Relaxed structures: Y2FePt3Ge4

In Y2FePt3Ge4, one Pt atom in 12 (4-fold site) was replaced by Pd or Ir. All runs used one cell of 40 atoms, in which the atoms and the lattice relaxed.

Y2FePt3Ge4 (P-4m2), relaxed in r2SCAN:
{"group": "P-4m2", "cell": {"a": 4.117, "c": 10.465}, "sites": [["Fe", "1a", 0, 0, 0], ["Ge", "1c", 0.5, 0.5, 0.5], ["Ge", "1d", 0, 0, 0.5], ["Ge", "2g", 0, 0.5, 0.1266], ["Pt", "1b", 0.5, 0.5, 0], ["Pt", "2g", 0, 0.5, 0.3607], ["Y", "2g", 0, 0.5, 0.7591]]}

Y2FePt3Ge4 (P-4m2), relaxed in r2SCAN+SOC:
{"group": "P-4m2", "cell": {"a": 4.113, "c": 10.458}, "sites": [["Fe", "1a", 0, 0, 0], ["Ge", "1c", 0.5, 0.5, 0.5], ["Ge", "1d", 0, 0, 0.5], ["Ge", "2g", 0, 0.5, 0.127], ["Pt", "1b", 0.5, 0.5, 0], ["Pt", "2g", 0, 0.5, 0.3612], ["Y", "2g", 0, 0.5, 0.7593]]}

Y2FePt3Ge4 (P-4m2), relaxed in HSE06:
{"group": "P-4m2", "cell": {"a": 4.129, "c": 10.364}, "sites": [["Fe", "1a", 0, 0, 0], ["Ge", "1c", 0.5, 0.5, 0.5], ["Ge", "1d", 0, 0, 0.5], ["Ge", "2g", 0, 0.5, 0.1258], ["Pt", "1b", 0.5, 0.5, 0], ["Pt", "2g", 0, 0.5, 0.3629], ["Y", "2g", 0, 0.5, 0.7621]]}

Y2FePt3Ge4 (P-4m2), relaxed in HSE12s:
{"group": "P-4m2", "cell": {"a": 4.138, "c": 10.34}, "sites": [["Fe", "1a", 0, 0, 0], ["Ge", "1c", 0.5, 0.5, 0.5], ["Ge", "1d", 0, 0, 0.5], ["Ge", "2g", 0, 0.5, 0.1276], ["Pt", "1b", 0.5, 0.5, 0], ["Pt", "2g", 0, 0.5, 0.3656], ["Y", "2g", 0, 0.5, 0.7662]]}

Pd substituting for Pt (4-fold site) in Y2FePt3Ge4 (P-4m2), 1 in 12, relaxed in r2SCAN:
{"group": "I-4m2", "cell": {"a": 8.237, "c": 20.912}, "sites": [["Fe", "8g", 0.25, 0.25, 0.5], ["Ge", "2c", 0, 0.5, 0.25], ["Ge", "2d", 0, 0.5, 0.75], ["Ge", "4e", 0, 0, 0.2501], ["Ge", "8h", 0.2499, 0.2501, 0.75], ["Ge", "8i", 0, 0.2494, 0.937], ["Ge", "8i", 0, 0.25, 0.4367], ["Pd", "2a", 0, 0, 0], ["Pt", "2b", 0, 0, 0.5], ["Pt", "4f", 0, 0.5, 0.5001], ["Pt", "8i", 0, 0.2499, 0.8196], ["Pt", "8i", 0, 0.2501, 0.3195], ["Y", "8i", 0, 0.2506, 0.6205], ["Y", "8i", 0, 0.2509, 0.1208]]}

Pd substituting for Pt (4-fold site) in Y2FePt3Ge4 (P-4m2), 1 in 12, relaxed in PBEsol:
{"group": "I-4m2", "cell": {"a": 8.144, "c": 21.048}, "sites": [["Fe", "8g", 0.2499, 0.2499, 0.5], ["Ge", "2c", 0, 0.5, 0.25], ["Ge", "2d", 0, 0.5, 0.75], ["Ge", "4e", 0, 0, 0.25], ["Ge", "8h", 0.2499, 0.2501, 0.75], ["Ge", "8i", 0, 0.2489, 0.9369], ["Ge", "8i", 0, 0.25, 0.4365], ["Pd", "2a", 0, 0, 0], ["Pt", "2b", 0, 0, 0.5], ["Pt", "4f", 0, 0.5, 0.5002], ["Pt", "8i", 0, 0.25, 0.8211], ["Pt", "8i", 0, 0.25, 0.3209], ["Y", "8i", 0, 0.2506, 0.6196], ["Y", "8i", 0, 0.2508, 0.1199]]}

Pd substituting for Pt (4-fold site) in Y2FePt3Ge4 (P-4m2), 1 in 12, relaxed in r2SCAN+SOC:
{"group": "I-4m2", "cell": {"a": 8.231, "c": 20.897}, "sites": [["Fe", "8g", 0.2499, 0.2499, 0.5], ["Ge", "2c", 0, 0.5, 0.25], ["Ge", "2d", 0, 0.5, 0.75], ["Ge", "4e", 0, 0, 0.2501], ["Ge", "8h", 0.2499, 0.2501, 0.75], ["Ge", "8i", 0, 0.2495, 0.9368], ["Ge", "8i", 0, 0.25, 0.4365], ["Pd", "2a", 0, 0, 0], ["Pt", "2b", 0, 0, 0.5], ["Pt", "4f", 0, 0.5, 0.5001], ["Pt", "8i", 0, 0.2499, 0.8194], ["Pt", "8i", 0, 0.2501, 0.3193], ["Y", "8i", 0, 0.2506, 0.6205], ["Y", "8i", 0, 0.251, 0.1207]]}

Pd substituting for Pt (4-fold site) in Y2FePt3Ge4 (P-4m2), 1 in 12, relaxed in HSE06:
{"group": "I-4m2", "cell": {"a": 8.26, "c": 20.715}, "sites": [["Fe", "8g", 0.2499, 0.2499, 0], ["Ge", "2c", 0, 0.5, 0.25], ["Ge", "2d", 0, 0.5, 0.75], ["Ge", "4e", 0, 0, 0.2501], ["Ge", "8h", 0.2499, 0.2501, 0.75], ["Ge", "8i", 0, 0.2496, 0.9374], ["Ge", "8i", 0, 0.2501, 0.437], ["Pd", "2a", 0, 0, 0], ["Pt", "2b", 0, 0, 0.5], ["Pt", "4f", 0, 0.5, 0], ["Pt", "8i", 0, 0.2497, 0.8185], ["Pt", "8i", 0, 0.25, 0.3184], ["Y", "8i", 0, 0.2509, 0.6189], ["Y", "8i", 0, 0.2513, 0.1194]]}

Ir substituting for Pt (4-fold site) in Y2FePt3Ge4 (P-4m2), 1 in 12, relaxed in r2SCAN:
{"group": "I-4m2", "cell": {"a": 8.254, "c": 20.803}, "sites": [["Fe", "8g", 0.2492, 0.2492, 0.5], ["Ge", "2c", 0, 0.5, 0.25], ["Ge", "2d", 0, 0.5, 0.75], ["Ge", "4e", 0, 0, 0.2495], ["Ge", "8h", 0.2496, 0.2504, 0.75], ["Ge", "8i", 0, 0.2468, 0.938], ["Ge", "8i", 0, 0.2498, 0.4368], ["Ir", "2a", 0, 0, 0], ["Pt", "2b", 0, 0, 0.5], ["Pt", "4f", 0, 0.5, 0.5002], ["Pt", "8i", 0, 0.2496, 0.3191], ["Pt", "8i", 0, 0.2505, 0.8198], ["Y", "8i", 0, 0.2485, 0.1203], ["Y", "8i", 0, 0.2506, 0.6203]]}

Ir substituting for Pt (4-fold site) in Y2FePt3Ge4 (P-4m2), 1 in 12, relaxed in PBEsol:
{"group": "I-4m2", "cell": {"a": 8.168, "c": 20.911}, "sites": [["Fe", "8g", 0.2492, 0.2492, 0.5], ["Ge", "2c", 0, 0.5, 0.25], ["Ge", "2d", 0, 0.5, 0.75], ["Ge", "4e", 0, 0, 0.2494], ["Ge", "8h", 0.2496, 0.2504, 0.75], ["Ge", "8i", 0, 0.2471, 0.9377], ["Ge", "8i", 0, 0.2498, 0.4366], ["Ir", "2a", 0, 0, 0], ["Pt", "2b", 0, 0, 0.5], ["Pt", "4f", 0, 0.5, 0.5001], ["Pt", "8i", 0, 0.2496, 0.3203], ["Pt", "8i", 0, 0.2505, 0.8211], ["Y", "8i", 0, 0.2485, 0.1196], ["Y", "8i", 0, 0.2506, 0.6195]]}

Ir substituting for Pt (4-fold site) in Y2FePt3Ge4 (P-4m2), 1 in 12, relaxed in r2SCAN+SOC:
{"group": "I-4m2", "cell": {"a": 8.243, "c": 20.807}, "sites": [["Fe", "8g", 0.2492, 0.2492, 0.5], ["Ge", "2c", 0, 0.5, 0.25], ["Ge", "2d", 0, 0.5, 0.75], ["Ge", "4e", 0, 0, 0.2495], ["Ge", "8h", 0.2496, 0.2504, 0.75], ["Ge", "8i", 0, 0.2469, 0.9377], ["Ge", "8i", 0, 0.2499, 0.4366], ["Ir", "2a", 0, 0, 0], ["Pt", "2b", 0, 0, 0.5], ["Pt", "4f", 0, 0.5, 0.5001], ["Pt", "8i", 0, 0.2495, 0.319], ["Pt", "8i", 0, 0.2505, 0.8196], ["Y", "8i", 0, 0.2486, 0.1202], ["Y", "8i", 0, 0.2506, 0.6201]]}

Ir substituting for Pt (4-fold site) in Y2FePt3Ge4 (P-4m2), 1 in 12, relaxed in HSE06:
{"group": "I-4m2", "cell": {"a": 8.279, "c": 20.59}, "sites": [["Fe", "8g", 0.2487, 0.2487, 0.5], ["Ge", "2c", 0, 0.5, 0.25], ["Ge", "2d", 0, 0.5, 0.75], ["Ge", "4e", 0, 0, 0.2491], ["Ge", "8h", 0.2493, 0.2507, 0.75], ["Ge", "8i", 0, 0.2465, 0.9387], ["Ge", "8i", 0, 0.25, 0.4372], ["Ir", "2a", 0, 0, 0], ["Pt", "2b", 0, 0, 0.5], ["Pt", "4f", 0, 0.5, 0.5003], ["Pt", "8i", 0, 0.2493, 0.318], ["Pt", "8i", 0, 0.2508, 0.8191], ["Y", "8i", 0, 0.2486, 0.1193], ["Y", "8i", 0, 0.2504, 0.6193]]}

Ir substituting for Pt (4-fold site) in Y2FePt3Ge4 (P-4m2), 1 in 12, relaxed in HSE12s:
{"group": "I-4m2", "cell": {"a": 8.306, "c": 20.476}, "sites": [["Fe", "8g", 0.248, 0.248, 0.5], ["Ge", "2c", 0, 0.5, 0.25], ["Ge", "2d", 0, 0.5, 0.75], ["Ge", "4e", 0, 0, 0.2482], ["Ge", "8h", 0.2483, 0.2517, 0.75], ["Ge", "8i", 0, 0.2458, 0.9385], ["Ge", "8i", 0, 0.2503, 0.4361], ["Ir", "2a", 0, 0, 0], ["Pt", "2b", 0, 0, 0.5], ["Pt", "4f", 0, 0.5, 0.5006], ["Pt", "8i", 0, 0.2485, 0.3158], ["Pt", "8i", 0, 0.2517, 0.8184], ["Y", "8i", 0, 0.2492, 0.1181], ["Y", "8i", 0, 0.25, 0.6172]]}
